Tetragonal Pd6AgBi from first principles

The starting structure is a calculated one from the Alexandria database (agm005736993).

How was it computed?
We optimised the atoms and lattice with plane-wave r2SCAN in our DFT code, keeping the symmetry. For comparison we relaxed it with the hybrid HSE06 (our DFT code), PBEsol (our DFT code) and the machine-learned potential PET-OMat-S.

Computing times, on virtual CPUs of a shared AMD EPYC server
Method | k-points | One run
r2SCAN (our DFT code) | 7×7×9 | 65 s on 1 CPU
PBEsol (our DFT code) | 7×7×9 | 31 s on 1 CPU
r2SCAN+SOC (VASP) | 7×7×9 | not given
r2SCAN+rVV10 (our DFT code) | 7×7×9 | 30 s on 1 CPU
HSE06 (our DFT code) | 6×6×7 | 63 s on 6 CPUs
PET-OMat-S | n/a | under 1 s on 1 CPU
PBEsol+DMFT (w2dynamics) | 8×6×6 | not given
One run is the wall time to compute the 8-atom cell from scratch, at fixed geometry with those k-points, plus any analysis of its bands, orbitals and charges, which differs between methods. DMFT's k-points and times are for primitive cells, which can have fewer atoms, and one run covers its bands and all the iterations of its loop.

HSE06 tends to make a metal's bands too wide and its moments too large, so a GGA is often nearer to measurement. The density of states is a broadened average over interpolated bands, and can be 20% or more from the value at the Fermi level itself.

Where are the atoms?
The crystal is tetragonal (P4/mmm). Its primitive cell in extended XYZ format, in Å:
8
Lattice="5.6441 0 0 0 5.6441 0 0 0 4.0957" pbc="T T T"
Pd 0 2.822 2.048
Pd 2.822 0 2.048
Pd 1.393 1.393 0
Pd 4.251 4.251 0
Pd 4.251 1.393 0
Pd 1.393 4.251 0
Ag 0 0 2.048
Bi 2.822 2.822 2.048

What does the calculation predict?
Formation energy (eV/atom): r2SCAN gives −0.162, HSE06 gives −0.292, PBEsol gives −0.156, PET-OMat-S gives −0.162
Volume per atom (Å³): r2SCAN gives 16.31, HSE06 gives 16.31, PBEsol gives 15.88, PET-OMat-S gives 16.73
Bulk modulus (GPa): r2SCAN gives 151, PBEsol gives 167, PET-OMat-S gives 133
Density of states within 0.4 eV of E_F (states/eV per atom): r2SCAN gives 0.71, HSE06 gives 0.48, PBEsol gives 0.77
Shear modulus (GPa): r2SCAN gives 31, PBEsol gives 37, PET-OMat-S gives 31
Debye temperature from elasticity (K): r2SCAN gives 212, PBEsol gives 231, PET-OMat-S gives 214

It has no band gap in r2SCAN, and the states at the Fermi level are mainly Pd d. It has none in HSE06 either. Dynamical mean-field theory (PBEsol+DMFT in w2dynamics; U = 5.1 eV and J = 0.7 eV on Pd d) describes the paramagnet at 600 K. Such results depend on U and J. The paramagnet is a Fermi liquid. It has a mass enhancement of 1.1 and no large unscreened d moment.

What is known of its stability?
At 0 K, PBEsol finds no imaginary vibration at the zone centre.